Trigonal SrIn2SnO6 from first principles

The starting structure is a calculated one from the Open Quantum Materials Database.

Method
We optimised the atoms and lattice with plane-wave HSE06 in VASP, keeping the symmetry. We then ran LAK (VASP) on the result. For comparison we relaxed it with r2SCAN (VASP) and the machine-learned potential SevenNet-l3i5.

Computing times, on virtual CPUs of a shared Intel Xeon server
Method | k-points | One run
HSE06 (VASP) | 3×3×3 | 5.1 min on 16 CPUs
r2SCAN (VASP) | 6×6×6 | 5.6 min on 2 CPUs
LAK (VASP) | 6×6×6 | 7.8 min on 2 CPUs
MS1 (VASP) | 6×6×6 | 5.9 min on 2 CPUs
r2SCANh (VASP) | 3×3×3 | 2.9 min on 16 CPUs
SevenNet-l3i5 | n/a | under 1 s on 1 CPU
One run is the wall time to compute the 10-atom cell from scratch, at fixed geometry with those k-points, plus any analysis of its bands, orbitals and charges, which differs between methods. Semilocal runs correct the energies, forces and stresses of HSE06 (VASP) for a coarse k-mesh, and a single run's time leaves them out.

The HSE06 k-mesh is coarse, which can put its gap about 0.05 eV off.

Structure
The crystal is trigonal (R-3). Its primitive cell in POSCAR format:
SrIn2SnO6
1.0
-2.7649 1.5963 -5.8823
2.7649 1.5963 -5.8823
0 -3.1926 -5.8823
O Sr In Sn
6 1 2 1
Direct
0.5886 0.8697 0.2267
0.4114 0.1303 0.7733
0.8697 0.2267 0.5886
0.1303 0.7733 0.4114
0.2267 0.5886 0.8697
0.7733 0.4114 0.1303
0 0 0
0.8142 0.8142 0.8142
0.1858 0.1858 0.1858
0.5 0.5 0.5

Sr has 6 O at 2.56 Å; In has 6 O at 2.12 to 2.27 Å; Sn has 6 O at 2.09 Å.

Properties
Property | Method and value
Band gap (eV) | HSE06 gives 3.93, r2SCAN gives 2.90, LAK gives 3.01
Formation energy (eV/atom) | HSE06 gives −1.952, r2SCAN gives −2.128, SevenNet-l3i5 gives −1.873
Volume per atom (Å³) | HSE06 gives 15.58, r2SCAN gives 15.66, SevenNet-l3i5 gives 16.18
Bulk modulus (GPa) | SevenNet-l3i5 gives 81
Harmonic-mean electron mass (m_e) | HSE06 gives 0.340, r2SCAN gives 0.339

In HSE06 the gap is nearly direct; the conduction edge is mainly In s and O s.

Stability
At 0 K, SevenNet-l3i5 finds no imaginary vibration in a supercell of 80 atoms.